Relaxed structures: Hf4ZrS9Te

A uniaxial stress strained Hf4ZrS9Te along [11-20]. Positive strain is tensile. Indices refer to the conventional cell of the ordered crystal (P3m1). The atoms and the rest of the lattice relaxed, so that the only stress is the imposed one.

Hf4ZrS9Te (P3m1), relaxed in HSE06+D3(BJ) (our DFT code):
{"group": "P3m1", "cell": {"a": 3.628, "c": 28.849}, "sites": [["Hf", "1a", 0, 0, 0.1885], ["Hf", "1a", 0, 0, 0.407], ["Hf", "1a", 0, 0, 0.6032], ["Hf", "1a", 0, 0, 0.7995], ["S", "1b", "1/3", "2/3", 0.0455], ["S", "1b", "1/3", "2/3", 0.4565], ["S", "1b", "1/3", "2/3", 0.6527], ["S", "1b", "1/3", "2/3", 0.849], ["S", "1c", "2/3", "1/3", 0.1413], ["S", "1c", "2/3", "1/3", 0.3572], ["S", "1c", "2/3", "1/3", 0.5536], ["S", "1c", "2/3", "1/3", 0.7499], ["S", "1c", "2/3", "1/3", 0.9454], ["Te", "1b", "1/3", "2/3", 0.2552], ["Zr", "1a", 0, 0, 0.9954]]}

Hf4ZrS9Te (P3m1), relaxed in optB88-vdW (CP2K):
{"group": "P3m1", "cell": {"a": 3.659, "c": 29.534}, "sites": [["Hf", "1a", 0, 0, 0.1873], ["Hf", "1a", 0, 0, 0.4102], ["Hf", "1a", 0, 0, 0.6041], ["Hf", "1a", 0, 0, 0.798], ["S", "1b", "1/3", "2/3", 0.0433], ["S", "1b", "1/3", "2/3", 0.4583], ["S", "1b", "1/3", "2/3", 0.6523], ["S", "1b", "1/3", "2/3", 0.8463], ["S", "1c", "2/3", "1/3", 0.1415], ["S", "1c", "2/3", "1/3", 0.3614], ["S", "1c", "2/3", "1/3", 0.5557], ["S", "1c", "2/3", "1/3", 0.7497], ["S", "1c", "2/3", "1/3", 0.9443], ["Te", "1b", "1/3", "2/3", 0.2539], ["Zr", "1a", 0, 0, 0.9936]]}

Hf4ZrS9Te (P3m1), -1.5% uniaxial strain along [11-20], relaxed in r2SCAN+D3(BJ) (our DFT code):
{"group": "Cm", "cell": {"a": 6.366, "b": 3.61, "c": 29.978, "beta": 90.33}, "sites": [["Hf", "2a", 0.0001, 0, 0.3964], ["Hf", "2a", 0.0002, 0, 0.592], ["Hf", "2a", 0.0004, 0, 0.8122], ["Hf", "2a", 0.4999, 0.5, 0.2007], ["S", "2a", 0.1664, 0.5, 0.9564], ["S", "2a", 0.1665, 0.5, 0.153], ["S", "2a", 0.1667, 0.5, 0.3487], ["S", "2a", 0.167, 0.5, 0.5444], ["S", "2a", 0.3328, 0, 0.0536], ["S", "2a", 0.333, 0, 0.8575], ["S", "2a", 0.3333, 0, 0.2484], ["S", "2a", 0.3335, 0, 0.4441], ["S", "2a", 0.3337, 0, 0.64], ["Te", "2a", 0.1668, 0.5, 0.7474], ["Zr", "2a", 0.4997, 0.5, 0.0052]]}

Hf4ZrS9Te (P3m1), -1.5% uniaxial strain along [11-20], relaxed in rVV10 (our DFT code):
{"group": "Cm", "cell": {"a": 6.424, "b": 3.643, "c": 29.915, "beta": 90.32}, "sites": [["Hf", "2a", 0, 0, 0.3962], ["Hf", "2a", 0.0008, 0, 0.8126], ["Hf", "2a", 0.4999, 0.5, 0.5914], ["Hf", "2a", 0.5, 0.5, 0.2009], ["S", "2a", 0.1665, 0.5, 0.1524], ["S", "2a", 0.1666, 0.5, 0.9561], ["S", "2a", 0.1666, 0.5, 0.3478], ["S", "2a", 0.1667, 0.5, 0.5431], ["S", "2a", 0.333, 0, 0.8586], ["S", "2a", 0.3331, 0, 0.0547], ["S", "2a", 0.3333, 0, 0.2495], ["S", "2a", 0.3334, 0, 0.4448], ["S", "2a", 0.3335, 0, 0.6403], ["Te", "2a", 0.1666, 0.5, 0.7459], ["Zr", "2a", 0.5, 0.5, 0.0056]]}

Hf4ZrS9Te (P3m1), -1.5% uniaxial strain along [11-20], relaxed in HSE06+D3(BJ) (our DFT code):
{"group": "Cm", "cell": {"a": 6.3, "b": 3.573, "c": 28.918, "beta": 90.34}, "sites": [["Hf", "2a", 0.0001, 0, 0.3967], ["Hf", "2a", 0.001, 0, 0.8115], ["Hf", "2a", 0.4995, 0.5, 0.2005], ["Hf", "2a", 0.4999, 0.5, 0.5929], ["S", "2a", 0.1662, 0.5, 0.1507], ["S", "2a", 0.1665, 0.5, 0.9543], ["S", "2a", 0.1667, 0.5, 0.347], ["S", "2a", 0.1668, 0.5, 0.5433], ["S", "2a", 0.3329, 0, 0.0549], ["S", "2a", 0.3329, 0, 0.2503], ["S", "2a", 0.3334, 0, 0.643], ["S", "2a", 0.3335, 0, 0.4465], ["S", "2a", 0.3335, 0, 0.859], ["Te", "2a", 0.1674, 0.5, 0.7445], ["Zr", "2a", 0.4998, 0.5, 0.0047]]}

Hf4ZrS9Te (P3m1), +1.5% uniaxial strain along [11-20], relaxed in r2SCAN+D3(BJ) (our DFT code):
{"group": "Cm", "cell": {"a": 6.331, "b": 3.72, "c": 29.814, "beta": 90.33}, "sites": [["Hf", "2a", 0, 0, 0.3965], ["Hf", "2a", 0, 0, 0.5921], ["Hf", "2a", 0.0006, 0, 0.8122], ["Hf", "2a", 0.4999, 0.5, 0.2007], ["S", "2a", 0.1664, 0.5, 0.0531], ["S", "2a", 0.1665, 0.5, 0.8568], ["S", "2a", 0.1667, 0.5, 0.248], ["S", "2a", 0.1668, 0.5, 0.4438], ["S", "2a", 0.1669, 0.5, 0.6396], ["S", "2a", 0.3331, 0, 0.1535], ["S", "2a", 0.3332, 0, 0.9568], ["S", "2a", 0.3333, 0, 0.3492], ["S", "2a", 0.3334, 0, 0.5449], ["Te", "2a", 0.3332, 0, 0.7477], ["Zr", "2a", 0.4999, 0.5, 0.0051]]}

Hf4ZrS9Te (P3m1), +1.5% uniaxial strain along [11-20], relaxed in rVV10 (our DFT code):
{"group": "Cm", "cell": {"a": 6.388, "b": 3.754, "c": 29.716, "beta": 90.34}, "sites": [["Hf", "2a", 0, 0, 0.3963], ["Hf", "2a", 0.0001, 0, 0.5915], ["Hf", "2a", 0.0007, 0, 0.8126], ["Hf", "2a", 0.4999, 0.5, 0.2009], ["S", "2a", 0.1664, 0.5, 0.0543], ["S", "2a", 0.1664, 0.5, 0.858], ["S", "2a", 0.1667, 0.5, 0.2491], ["S", "2a", 0.1669, 0.5, 0.4445], ["S", "2a", 0.167, 0.5, 0.64], ["S", "2a", 0.3331, 0, 0.1528], ["S", "2a", 0.3331, 0, 0.9564], ["S", "2a", 0.3333, 0, 0.3482], ["S", "2a", 0.3334, 0, 0.5435], ["Te", "2a", 0.3332, 0, 0.7463], ["Zr", "2a", 0.4999, 0.5, 0.0055]]}

Hf4ZrS9Te (P3m1), +1.5% uniaxial strain along [11-20], relaxed in HSE06+D3(BJ) (our DFT code):
{"group": "Cm", "cell": {"a": 6.266, "b": 3.682, "c": 28.766, "beta": 90.34}, "sites": [["Hf", "2a", 0.0001, 0, 0.3968], ["Hf", "2a", 0.0008, 0, 0.8115], ["Hf", "2a", 0.4998, 0.5, 0.2005], ["Hf", "2a", 0.5, 0.5, 0.5929], ["S", "2a", 0.1664, 0.5, 0.0544], ["S", "2a", 0.1666, 0.5, 0.8585], ["S", "2a", 0.1666, 0.5, 0.2499], ["S", "2a", 0.1668, 0.5, 0.4462], ["S", "2a", 0.1668, 0.5, 0.6425], ["S", "2a", 0.3331, 0, 0.1512], ["S", "2a", 0.3332, 0, 0.9547], ["S", "2a", 0.3333, 0, 0.3475], ["S", "2a", 0.3334, 0, 0.5437], ["Te", "2a", 0.3332, 0, 0.745], ["Zr", "2a", 0.4999, 0.5, 0.0047]]}

Hf4ZrS9Te (P3m1), +1.5% uniaxial strain along [11-20], relaxed in optB88-vdW (CP2K):
{"group": "Cm", "cell": {"a": 6.32, "b": 3.714, "c": 29.428, "beta": 90.35}, "sites": [["Hf", "2a", 0, 0, 0.8127], ["Hf", "2a", 0.0002, 0, 0.3959], ["Hf", "2a", 0.4999, 0.5, 0.202], ["Hf", "2a", 0.5, 0.5, 0.5898], ["S", "2a", 0.1659, 0.5, 0.8583], ["S", "2a", 0.1669, 0.5, 0.6384], ["S", "2a", 0.167, 0.5, 0.2501], ["S", "2a", 0.167, 0.5, 0.0555], ["S", "2a", 0.1671, 0.5, 0.4442], ["S", "2a", 0.3331, 0, 0.5419], ["S", "2a", 0.3331, 0, 0.1538], ["S", "2a", 0.3333, 0, 0.3478], ["S", "2a", 0.3336, 0, 0.9569], ["Te", "2a", 0.3323, 0, 0.7462], ["Zr", "2a", 0.0005, 0, 0.0064]]}

Hf4ZrS9Te (P3m1), +3% uniaxial strain along [11-20], relaxed in r2SCAN+D3(BJ) (our DFT code):
{"group": "Cm", "cell": {"a": 6.313, "b": 3.775, "c": 29.726, "beta": 90.68}, "sites": [["Hf", "2a", 0, 0, 0.3965], ["Hf", "2a", 0.0015, 0, 0.8122], ["Hf", "2a", 0.4998, 0.5, 0.2007], ["Hf", "2a", 0.4999, 0.5, 0.592], ["S", "2a", 0.1664, 0.5, 0.053], ["S", "2a", 0.1665, 0.5, 0.8566], ["S", "2a", 0.1668, 0.5, 0.2479], ["S", "2a", 0.167, 0.5, 0.4436], ["S", "2a", 0.1671, 0.5, 0.6394], ["S", "2a", 0.3328, 0, 0.1537], ["S", "2a", 0.3331, 0, 0.957], ["S", "2a", 0.3331, 0, 0.3494], ["S", "2a", 0.3332, 0, 0.5451], ["Te", "2a", 0.333, 0, 0.7478], ["Zr", "2a", 0.4999, 0.5, 0.0051]]}

Hf4ZrS9Te (P3m1), +3% uniaxial strain along [11-20], relaxed in rVV10 (our DFT code):
{"group": "Cm", "cell": {"a": 6.37, "b": 3.81, "c": 29.612, "beta": 90.69}, "sites": [["Hf", "2a", 0.0016, 0, 0.8126], ["Hf", "2a", 0.4998, 0.5, 0.201], ["Hf", "2a", 0.4999, 0.5, 0.5915], ["Hf", "2a", 0.5, 0.5, 0.3963], ["S", "2a", 0.1664, 0.5, 0.8577], ["S", "2a", 0.1664, 0.5, 0.0541], ["S", "2a", 0.1669, 0.5, 0.249], ["S", "2a", 0.1671, 0.5, 0.4443], ["S", "2a", 0.1673, 0.5, 0.6399], ["S", "2a", 0.3328, 0, 0.153], ["S", "2a", 0.3329, 0, 0.9566], ["S", "2a", 0.333, 0, 0.3484], ["S", "2a", 0.3332, 0, 0.5437], ["Te", "2a", 0.3328, 0, 0.7464], ["Zr", "2a", 0.4999, 0.5, 0.0055]]}

Hf4ZrS9Te (P3m1), +3% uniaxial strain along [11-20], relaxed in HSE06+D3(BJ) (our DFT code):
{"group": "Cm", "cell": {"a": 6.248, "b": 3.736, "c": 28.684, "beta": 90.71}, "sites": [["Hf", "2a", 0, 0, 0.3968], ["Hf", "2a", 0.0015, 0, 0.8116], ["Hf", "2a", 0.4998, 0.5, 0.5929], ["Hf", "2a", 0.4998, 0.5, 0.2005], ["S", "2a", 0.1665, 0.5, 0.8583], ["S", "2a", 0.1665, 0.5, 0.0542], ["S", "2a", 0.1668, 0.5, 0.2497], ["S", "2a", 0.1669, 0.5, 0.6423], ["S", "2a", 0.167, 0.5, 0.446], ["S", "2a", 0.3329, 0, 0.1514], ["S", "2a", 0.3331, 0, 0.3477], ["S", "2a", 0.3331, 0, 0.955], ["S", "2a", 0.3331, 0, 0.5439], ["Te", "2a", 0.3329, 0, 0.7451], ["Zr", "2a", 0.4999, 0.5, 0.0047]]}

Hf4ZrS9Te (P3m1), +3% uniaxial strain along [11-20], relaxed in optB88-vdW (CP2K):
{"group": "Cm", "cell": {"a": 6.301, "b": 3.769, "c": 29.329, "beta": 90.73}, "sites": [["Hf", "2a", 0.0006, 0, 0.202], ["Hf", "2a", 0.0008, 0, 0.8128], ["Hf", "2a", 0.001, 0, 0.3958], ["Hf", "2a", 0.4986, 0.5, 0.5898], ["S", "2a", 0.1659, 0.5, 0.8581], ["S", "2a", 0.1663, 0.5, 0.6383], ["S", "2a", 0.167, 0.5, 0.0554], ["S", "2a", 0.1677, 0.5, 0.25], ["S", "2a", 0.1682, 0.5, 0.4439], ["S", "2a", 0.3318, 0, 0.542], ["S", "2a", 0.3332, 0, 0.154], ["S", "2a", 0.3332, 0, 0.9572], ["S", "2a", 0.3337, 0, 0.3479], ["Te", "2a", 0.3316, 0, 0.7463], ["Zr", "2a", 0.0003, 0, 0.0065]]}

Hf4ZrS9Te (P3m1), +3% uniaxial strain along [11-20], other dimensions held, relaxed in r2SCAN+D3(BJ) (our DFT code):
{"group": "Cm", "cell": {"a": 6.349, "b": 3.775, "c": 29.896, "beta": 90.0}, "sites": [["Hf", "2a", 0, 0, 0.7993], ["Hf", "2a", 0.0002, 0, 0.6035], ["Hf", "2a", 0.0003, 0, 0.1878], ["Hf", "2a", 0.5, 0.5, 0.4079], ["S", "2a", 0.1636, 0.5, 0.1438], ["S", "2a", 0.1646, 0.5, 0.9475], ["S", "2a", 0.1649, 0.5, 0.7526], ["S", "2a", 0.165, 0.5, 0.361], ["S", "2a", 0.165, 0.5, 0.5568], ["S", "2a", 0.3352, 0, 0.846], ["S", "2a", 0.3353, 0, 0.4545], ["S", "2a", 0.3354, 0, 0.6502], ["S", "2a", 0.3355, 0, 0.0426], ["Te", "2a", 0.3349, 0, 0.2517], ["Zr", "2a", 0.0002, 0, 0.9949]]}

Hf4ZrS9Te (P3m1), +3% uniaxial strain along [11-20], other dimensions held, relaxed in rVV10 (our DFT code):
{"group": "Cm", "cell": {"a": 6.407, "b": 3.81, "c": 29.819, "beta": 90.0}, "sites": [["Hf", "2a", 0, 0, 0.4084], ["Hf", "2a", 0.0002, 0, 0.6037], ["Hf", "2a", 0.0002, 0, 0.7991], ["Hf", "2a", 0.0003, 0, 0.1874], ["S", "2a", 0.1634, 0.5, 0.1427], ["S", "2a", 0.1645, 0.5, 0.9464], ["S", "2a", 0.1651, 0.5, 0.5561], ["S", "2a", 0.1651, 0.5, 0.7515], ["S", "2a", 0.1652, 0.5, 0.3605], ["S", "2a", 0.3352, 0, 0.043], ["S", "2a", 0.3353, 0, 0.6511], ["S", "2a", 0.3354, 0, 0.8466], ["S", "2a", 0.3354, 0, 0.4558], ["Te", "2a", 0.3347, 0, 0.2531], ["Zr", "2a", 0.5, 0.5, 0.9945]]}

Hf4ZrS9Te (P3m1), +3% uniaxial strain along [11-20], other dimensions held, relaxed in HSE06+D3(BJ) (our DFT code):
{"group": "Cm", "cell": {"a": 6.283, "b": 3.736, "c": 28.848, "beta": 90.0}, "sites": [["Hf", "2a", 0.0001, 0, 0.6033], ["Hf", "2a", 0.001, 0, 0.407], ["Hf", "2a", 0.0011, 0, 0.1883], ["Hf", "2a", 0.4995, 0.5, 0.7995], ["S", "2a", 0.1634, 0.5, 0.9463], ["S", "2a", 0.1643, 0.5, 0.7508], ["S", "2a", 0.1643, 0.5, 0.1421], ["S", "2a", 0.1648, 0.5, 0.5545], ["S", "2a", 0.1658, 0.5, 0.358], ["S", "2a", 0.3344, 0, 0.0447], ["S", "2a", 0.3348, 0, 0.8482], ["S", "2a", 0.3354, 0, 0.652], ["S", "2a", 0.3364, 0, 0.4556], ["Te", "2a", 0.3357, 0, 0.2544], ["Zr", "2a", 0.4988, 0.5, 0.9954]]}

Hf4ZrS9Te (P3m1), +3% uniaxial strain along [11-20], other dimensions held, relaxed in optB88-vdW (CP2K):
{"group": "Cm", "cell": {"a": 6.338, "b": 3.769, "c": 29.539, "beta": 90.0}, "sites": [["Hf", "2a", 0.0003, 0, 0.1874], ["Hf", "2a", 0.0009, 0, 0.604], ["Hf", "2a", 0.0013, 0, 0.7979], ["Hf", "2a", 0.4993, 0.5, 0.4102], ["S", "2a", 0.1634, 0.5, 0.1425], ["S", "2a", 0.1634, 0.5, 0.9452], ["S", "2a", 0.1647, 0.5, 0.3622], ["S", "2a", 0.1661, 0.5, 0.5564], ["S", "2a", 0.1661, 0.5, 0.7504], ["S", "2a", 0.3342, 0, 0.0425], ["S", "2a", 0.3348, 0, 0.4575], ["S", "2a", 0.3361, 0, 0.6515], ["S", "2a", 0.3361, 0, 0.8455], ["Te", "2a", 0.3344, 0, 0.2532], ["Zr", "2a", 0.4989, 0.5, 0.9936]]}
